Relaxed structures: Fe3Pt2

In Fe3Pt2, the spins of the Fe atoms were started parallel, alternating in sign from one plane of Fe to the next, or absent. Indices refer to the conventional cell of the ordered crystal (P4/mmm). On the cubic axes of the simpler crystal in which Fe and Pt aren't told apart, (110) is of the type {100}. The atoms, the lattice and the sizes of the moments relaxed in each state.

Fe3Pt2 (P4/mmm), spins ferromagnetic, relaxed in PBEsol:
{"group": "P4/mmm", "cell": {"a": 2.719, "c": 17.606}, "sites": [["Fe", "1b", 0, 0, 0.5], ["Fe", "1c", 0.5, 0.5, 0], ["Fe", "2g", 0, 0, 0.0849], ["Fe", "2g", 0, 0, 0.2917], ["Pt", "2h", 0.5, 0.5, 0.1866], ["Pt", "2h", 0.5, 0.5, 0.3958]]}

Fe3Pt2 (started in P4/mmm), spins alternating (110) planes, relaxed in PBEsol:
{"group": "Cmmm", "cell": {"a": 3.794, "b": 3.835, "c": 17.555}, "sites": [["Fe", "2b", 0, 0.5, 0], ["Fe", "2d", 0, 0, 0.5], ["Fe", "4k", 0, 0, 0.0848], ["Fe", "4k", 0, 0, 0.2927], ["Pt", "4l", 0, 0.5, 0.1897], ["Pt", "4l", 0, 0.5, 0.3966]]}

Fe3Pt2 (P4/mmm), no spin, relaxed in PBEsol:
{"group": "P4/mmm", "cell": {"a": 2.598, "c": 17.83}, "sites": [["Fe", "1b", 0, 0, 0.5], ["Fe", "1c", 0.5, 0.5, 0], ["Fe", "2g", 0, 0, 0.087], ["Fe", "2g", 0, 0, 0.2943], ["Pt", "2h", 0.5, 0.5, 0.1923], ["Pt", "2h", 0.5, 0.5, 0.3972]]}
